Computed properties of WCoNi2Ge2 (P4mm)

This crystal was built from WPdNi2Ge2 (P4mm; itself made from PdNiGe by substitution) by replacing Pd by Co.

We optimised the atoms and lattice with plane-wave r2SCAN, keeping the symmetry. For comparison we relaxed it with the hybrid HSE06, PBEsol and the machine-learned potential PET-OMat-S.

Computing times, on virtual CPUs of a shared Intel Xeon server
Method | k-points | One run
r2SCAN | 10×10×6 | 2.1 min on 2 CPUs
PBEsol | 10×10×6 | 2.9 min on 1 CPU
HSE06 | 8×8×5 | 89 s on 6 CPUs
HISS | 8×8×5 | 3 min on 6 CPUs
PET-OMat-S | n/a | under 1 s on 1 CPU
PBEsol+DMFT (w2dynamics) | 16×16×8 | not given
One run is the wall time to compute the 6-atom cell from scratch, at fixed geometry with those k-points, plus any analysis of its bands, orbitals and charges, which differs between methods. DMFT's k-points and times are for primitive cells, which can have fewer atoms, and one run covers its bands and all the iterations of its loop.

r2SCAN tends to overstate a metal's moments. HSE06 tends to make a metal's bands too wide and its moments too large, so a GGA is often nearer to measurement. The density of states is a broadened average over interpolated bands, and can be 20% or more from the value at the Fermi level itself. The spins were started parallel, and another order may lie lower.

The crystal is tetragonal (P4mm). Its primitive cell in fractional coordinates:
a, b, c = 3.565, 3.565, 6.177 Å; α, β, γ = 90°, 90°, 90°
Ni 0.5 0 0.0035
Ni 0 0.5 0.0035
Ge 0.5 0.5 0.253
Ge 0 0 0.7429
Co 0 0 0.3471
W 0.5 0.5 0.6499

Property | r2SCAN | HSE06 | PBEsol | PET-OMat-S
Formation energy (eV/atom) | 0.049 | −0.085 | −0.023 | 0.033
Spin moment per atom (μB) | 0.46 | 0.49 | 0.11 | n/a
Volume per atom (Å³) | 13.08 | 13.23 | 12.72 | 13.26
Bulk modulus (GPa) | n/a | n/a | n/a | 178
Density of states at E_F (states/eV per atom) | 0.47 | 0.24 | 1.08 | n/a

It has no band gap in r2SCAN, and the states at the Fermi level are mainly Ni d, Co d and W d. It has none in HSE06 or HISS either. Dynamical mean-field theory (PBEsol+DMFT in w2dynamics; U = 7.3 eV and J = 0.88 eV on Co d; U = 8.5 eV and J = 0.93 eV on Ni d) describes the paramagnet at 600 K. Such results depend on U and J. The paramagnet is a Fermi liquid. It has a mass enhancement of 1.7 and unscreened d moments of up to 0.7 μB.

At 0 K, PET-OMat-S finds no imaginary vibration in a supercell of 48 atoms. In r2SCAN it is unstable against its elements.